Computed properties of GaAl4P2As3 (R3m)

The starting structure is that of AlAs (F-43m), with 1/5 of the Al replaced by Ga and 2/5 of the As replaced by P in one ordered arrangement.

VASP relaxed the cell in HSE06, with PBE PAW potentials (Al, P, Ga_d, As), a 450 eV cutoff, Gaussian smearing of 0.02 eV, 25% exact exchange screened at 0.2 1/Å, and energies, forces and stresses corrected to twice the k-points along each axis by r2SCAN's change. A copy was also relaxed with r2SCAN (VASP) and the machine-learned potential SevenNet-l3i5.

Computing times, on virtual CPUs of a shared Intel Xeon server
Method | k-points | One run
HSE06 (VASP) | 3×3×3 | 9.3 min on 2 CPUs
r2SCAN (VASP) | 8×8×8 | 5.1 min on 2 CPUs
TPSS (VASP) | 8×8×8 | 5.1 min on 2 CPUs
revPBE0 (VASP) | 4×4×4 | 3.9 min on 16 CPUs
SevenNet-l3i5 | n/a | under 1 s on 1 CPU
One run is the wall time to compute the 10-atom cell from scratch, at fixed geometry with those k-points, plus any analysis of its bands, orbitals and charges, which differs between methods. Semilocal runs correct the energies, forces and stresses of HSE06 (VASP) for a coarse k-mesh, and a single run's time leaves them out.

The formation energy's elemental references include orthorhombic P. The HSE06 k-mesh is coarse, which can put its gap about 0.1 eV off.

Method | Band gap (eV) | Formation energy (eV/atom) | Volume per atom (Å³) | Bulk modulus (GPa)
HSE06 | 1.95 | −0.631 | 21.84 | n/a
r2SCAN | 1.58 | −0.632 | 21.85 | n/a
SevenNet-l3i5 | n/a | −0.521 | 22.37 | 71

In HSE06 the gap is indirect; the valence edge is mainly As p. revPBE0 typically makes a semiconductor's gap 0.6 eV too wide. The hybrid revPBE0 in the program VASP disagrees on the band gap, giving 2.67 eV. AK13 in the program VASP disagrees on the band gap, giving 2.46 eV.

At 0 K, PBEsol in the program VASP finds no imaginary vibration at the zone centre.

The crystal is trigonal (R3m). Its primitive cell in extended XYZ format, in Å:
10
Lattice="-1.9763 0 3.4231 -3.9526 0 0 1.9763 -16.1397 -1.141" pbc="T T T"
Al -1.976 -3.226 1.141
Al -3.953 -6.347 2.282
Al 0 -9.648 0
Al -1.976 -12.947 1.141
P 0 -2.481 0
P -1.976 -5.599 1.141
Ga 0 -0.111 0
As -3.953 -8.802 2.282
As 0 -12.102 0
As -1.976 -15.399 1.141